Relaxed structures: UBi2O6

Biaxial strain was applied to UBi2O6 in the (0001) plane. Positive strain is tensile. The atoms and the rest of the lattice relaxed, so that the only stress is the imposed one.

UBi2O6 (P-3m1), relaxed in r2SCAN:
{"group": "P-3m1", "cell": {"a": 3.901, "c": 9.486}, "sites": [["Bi", "2d", "1/3", "2/3", 0.659], ["O", "2c", 0, 0, 0.2097], ["O", "2d", "1/3", "2/3", 0.4154], ["O", "2d", "1/3", "2/3", 0.9471], ["U", "1a", 0, 0, 0]]}

UBi2O6 (P-3m1), relaxed in PBEsol:
{"group": "P-3m1", "cell": {"a": 3.88, "c": 9.464}, "sites": [["Bi", "2d", "1/3", "2/3", 0.34], ["O", "2c", 0, 0, 0.2103], ["O", "2d", "1/3", "2/3", 0.0531], ["O", "2d", "1/3", "2/3", 0.5848], ["U", "1a", 0, 0, 0]]}

UBi2O6 (P-3m1), relaxed in PBEsol+SOC:
{"group": "P-3m1", "cell": {"a": 3.877, "c": 9.492}, "sites": [["Bi", "2d", "1/3", "2/3", 0.6601], ["O", "2c", 0, 0, 0.2096], ["O", "2d", "1/3", "2/3", 0.4165], ["O", "2d", "1/3", "2/3", 0.9483], ["U", "1a", 0, 0, 0]]}

UBi2O6 (P-3m1), relaxed in r2SCAN+D4:
{"group": "P-3m1", "cell": {"a": 3.892, "c": 9.459}, "sites": [["Bi", "2d", "1/3", "2/3", 0.3408], ["O", "2c", 0, 0, 0.2101], ["O", "2d", "1/3", "2/3", 0.0532], ["O", "2d", "1/3", "2/3", 0.5847], ["U", "1a", 0, 0, 0]]}

UBi2O6 (P-3m1), +1% biaxial strain in the (0001) plane, relaxed in r2SCAN:
{"group": "P-3m1", "cell": {"a": 3.94, "c": 9.389}, "sites": [["Bi", "2d", "1/3", "2/3", 0.6591], ["O", "2c", 0, 0, 0.2108], ["O", "2d", "1/3", "2/3", 0.4141], ["O", "2d", "1/3", "2/3", 0.9479], ["U", "1a", 0, 0, 0]]}

UBi2O6 (P-3m1), +1% biaxial strain in the (0001) plane, relaxed in PBEsol:
{"group": "P-3m1", "cell": {"a": 3.919, "c": 9.365}, "sites": [["Bi", "2d", "1/3", "2/3", 0.66], ["O", "2c", 0, 0, 0.2115], ["O", "2d", "1/3", "2/3", 0.4137], ["O", "2d", "1/3", "2/3", 0.9477], ["U", "1a", 0, 0, 0]]}

UBi2O6 (P-3m1), +1% biaxial strain in the (0001) plane, relaxed in PBEsol+SOC:
{"group": "P-3m1", "cell": {"a": 3.916, "c": 9.394}, "sites": [["Bi", "2d", "1/3", "2/3", 0.34], ["O", "2c", 0, 0, 0.2108], ["O", "2d", "1/3", "2/3", 0.0507], ["O", "2d", "1/3", "2/3", 0.5849], ["U", "1a", 0, 0, 0]]}

UBi2O6 (P-3m1), +2% biaxial strain in the (0001) plane, relaxed in r2SCAN:
{"group": "P-3m1", "cell": {"a": 3.979, "c": 9.295}, "sites": [["Bi", "2d", "1/3", "2/3", 0.3408], ["O", "2c", 0, 0, 0.2118], ["O", "2d", "1/3", "2/3", 0.0513], ["O", "2d", "1/3", "2/3", 0.5874], ["U", "1a", 0, 0, 0]]}

UBi2O6 (P-3m1), +2% biaxial strain in the (0001) plane, relaxed in PBEsol:
{"group": "P-3m1", "cell": {"a": 3.957, "c": 9.27}, "sites": [["Bi", "2d", "1/3", "2/3", 0.34], ["O", "2c", 0, 0, 0.2126], ["O", "2d", "1/3", "2/3", 0.0514], ["O", "2d", "1/3", "2/3", 0.5878], ["U", "1a", 0, 0, 0]]}

UBi2O6 (P-3m1), +2% biaxial strain in the (0001) plane, relaxed in PBEsol+SOC:
{"group": "P-3m1", "cell": {"a": 3.955, "c": 9.298}, "sites": [["Bi", "2d", "1/3", "2/3", 0.66], ["O", "2c", 0, 0, 0.212], ["O", "2d", "1/3", "2/3", 0.4136], ["O", "2d", "1/3", "2/3", 0.9503], ["U", "1a", 0, 0, 0]]}

UBi2O6 (P-3m1), +3% biaxial strain in the (0001) plane, relaxed in r2SCAN:
{"group": "P-3m1", "cell": {"a": 4.018, "c": 9.204}, "sites": [["Bi", "2d", "1/3", "2/3", 0.6593], ["O", "2c", 0, 0, 0.2129], ["O", "2d", "1/3", "2/3", 0.4111], ["O", "2d", "1/3", "2/3", 0.9493], ["U", "1a", 0, 0, 0]]}

UBi2O6 (P-3m1), +3% biaxial strain in the (0001) plane, relaxed in PBEsol:
{"group": "P-3m1", "cell": {"a": 3.996, "c": 9.178}, "sites": [["Bi", "2d", "1/3", "2/3", 0.6601], ["O", "2c", 0, 0, 0.2137], ["O", "2d", "1/3", "2/3", 0.4106], ["O", "2d", "1/3", "2/3", 0.9494], ["U", "1a", 0, 0, 0]]}

UBi2O6 (P-3m1), +3% biaxial strain in the (0001) plane, relaxed in PBEsol+SOC:
{"group": "P-3m1", "cell": {"a": 3.993, "c": 9.206}, "sites": [["Bi", "2d", "1/3", "2/3", 0.6601], ["O", "2c", 0, 0, 0.2132], ["O", "2d", "1/3", "2/3", 0.412], ["O", "2d", "1/3", "2/3", 0.9512], ["U", "1a", 0, 0, 0]]}

UBi2O6 (P-3m1), +3% biaxial strain in the (0001) plane, relaxed in r2SCAN+D4:
{"group": "P-3m1", "cell": {"a": 4.009, "c": 9.178}, "sites": [["Bi", "2d", "1/3", "2/3", 0.6594], ["O", "2c", 0, 0, 0.2133], ["O", "2d", "1/3", "2/3", 0.4109], ["O", "2d", "1/3", "2/3", 0.9492], ["U", "1a", 0, 0, 0]]}

UBi2O6 (P-3m1), +3% biaxial strain in the (0001) plane, other dimensions held, relaxed in r2SCAN:
{"group": "P-3m1", "cell": {"a": 4.018, "c": 9.486}, "sites": [["Bi", "2d", "1/3", "2/3", 0.6583], ["O", "2c", 0, 0, 0.209], ["O", "2d", "1/3", "2/3", 0.4143], ["O", "2d", "1/3", "2/3", 0.9502], ["U", "1a", 0, 0, 0]]}

UBi2O6 (P-3m1), +3% biaxial strain in the (0001) plane, other dimensions held, relaxed in PBEsol:
{"group": "P-3m1", "cell": {"a": 3.996, "c": 9.464}, "sites": [["Bi", "2d", "1/3", "2/3", 0.6593], ["O", "2c", 0, 0, 0.2096], ["O", "2d", "1/3", "2/3", 0.4138], ["O", "2d", "1/3", "2/3", 0.9502], ["U", "1a", 0, 0, 0]]}

UBi2O6 (P-3m1), +3% biaxial strain in the (0001) plane, other dimensions held, relaxed in PBEsol+SOC:
{"group": "P-3m1", "cell": {"a": 3.993, "c": 9.492}, "sites": [["Bi", "2d", "1/3", "2/3", 0.6593], ["O", "2c", 0, 0, 0.209], ["O", "2d", "1/3", "2/3", 0.4152], ["O", "2d", "1/3", "2/3", 0.952], ["U", "1a", 0, 0, 0]]}
